Relaxed structures: SbGaSe2Te

In a sheet of SbGaSe2Te, a fraction x of the Te atoms was replaced by S. Every composition used one cell of 15 atoms with 3 of these sites, and the atoms and the in-plane lattice relaxed.

A sheet of Sb3Ga3Se6Te2S, unstable to distortion according to a learned potential, relaxed in PBEsol (VASP):
15
Lattice="0 6.7069 0 -5.8083 -3.3534 0 0 0 19.5423" pbc="T T F"
Se -1.934 -1.116 6.491
Se -3.872 2.233 6.491
Se -0.002 2.237 6.491
Ga -3.872 -2.236 7.664
Ga -1.936 1.118 7.686
Ga 0 4.471 7.686
Se -3.872 0.007 9.37
Se -0.006 -0.004 9.37
Se -1.93 3.35 9.37
Sb -5.772 -1.139 11.268
Sb -1.973 -1.139 11.268
Sb -3.872 2.278 11.268
S -3.872 -2.236 12.673
Te -1.936 1.118 13.147
Te 0 4.471 13.147

A sheet of Sb3Ga3Se6TeS2, unstable to distortion according to a learned potential, relaxed in PBEsol (VASP):
15
Lattice="0 6.6495 0 -5.7587 -3.3248 0 0 0 19.4698" pbc="T T F"
Se -1.921 -1.107 6.466
Se -3.838 2.217 6.466
Se 0 2.215 6.466
Ga -3.839 -2.217 7.665
Ga -1.92 1.108 7.665
Ga 0 4.433 7.667
Se -3.848 0.005 9.357
Se -1.911 3.33 9.357
Se 0 6.639 9.357
Sb -1.951 -1.09 11.275
Sb -3.807 2.235 11.275
Sb 0 2.18 11.275
S -3.839 -2.217 12.707
S -1.92 1.108 12.707
Te 0 4.433 13.174

A sheet of SbGaSe2S, relaxed in PBEsol (VASP):
15
Lattice="0 6.6002 0 -5.7159 -3.3001 0 0 0 19.3974" pbc="T T F"
Se -1.905 -1.1 6.444
Se -3.811 2.2 6.444
Se 0 2.2 6.444
Ga -3.811 -2.2 7.653
Ga -1.905 1.1 7.653
Ga 0 4.4 7.653
Se -3.811 0 9.347
Se 0 0 9.347
Se -1.905 3.3 9.347
Sb -1.905 -1.1 11.283
Sb -3.811 2.2 11.283
Sb 0 2.2 11.283
S -3.811 -2.2 12.732
S -1.905 1.1 12.732
S 0 4.4 12.732
